Relaxed structures: PtI2

Films of PtI2 with (001) faces were cut to different thicknesses. Each has the bulk's composition, and bare surfaces. The in-plane lattice was held at the bulk's, and all atoms relaxed.

The (001) surface of PtI2 (P21/c), 6.7 Å film, relaxed in PBEsol (VASP):
12
Lattice="6.7423 0 0 0 8.508 0 0 0 19.4945" pbc="T T F"
I 1.83 1.948 6.204
I 5.274 0.961 6.948
Pt 2.943 0.703 8.167
Pt 0.071 8.175 8.677
I 1.301 6.036 9.533
I 4.456 7.7 9.706
I 4.942 3.446 9.788
I 1.354 1.782 9.962
Pt 2.584 3.921 10.818
Pt 6.455 4.957 11.327
I 4.123 5.215 12.547
I 0.825 6.202 13.291

The (001) surface of PtI2 (P21/c), 10.0 Å film, relaxed in PBEsol (VASP):
18
Lattice="6.7423 0 0 0 8.508 0 0 0 22.8387" pbc="T T F"
I 1.703 2.255 6.331
I 5.163 1.137 6.954
Pt 2.783 0.686 8.076
Pt 6.658 8.103 8.455
I 4.279 7.494 9.39
I 0.932 5.96 9.521
I 4.634 3.583 9.846
I 1.28 1.424 10.078
Pt 5.86 5.391 11.332
Pt 2.72 3.117 11.507
I 0.557 7.084 12.761
I 3.946 4.925 12.992
I 0.906 2.549 13.318
I 4.301 1.014 13.448
Pt 1.922 0.405 14.383
Pt 5.797 7.822 14.763
I 3.417 7.371 15.884
I 0.135 6.253 16.508

The (001) surface of PtI2 (P21/c), 13.4 Å film, relaxed in PBEsol (VASP):
24
Lattice="6.7423 0 0 0 8.508 0 0 0 26.1828" pbc="T T F"
I 1.776 2.233 6.384
I 5.233 1.088 7.002
Pt 2.848 0.635 8.106
Pt 6.718 8.052 8.517
I 4.327 7.42 9.405
I 1.03 5.958 9.65
I 4.78 3.543 9.896
I 1.334 1.38 10.099
Pt 2.742 3.18 11.434
Pt 5.902 5.395 11.395
I 3.9 4.975 12.98
I 0.19 7.189 12.991
I 3.862 0.721 13.203
I 0.831 2.935 13.192
Pt 5.021 7.434 14.748
Pt 1.86 1.141 14.788
I 6.429 5.634 16.084
I 2.983 7.797 16.287
I 6.732 1.704 16.532
I 3.435 3.165 16.778
Pt 1.044 3.798 17.666
Pt 4.914 4.89 18.077
I 2.53 5.342 19.181
I 5.986 6.487 19.799
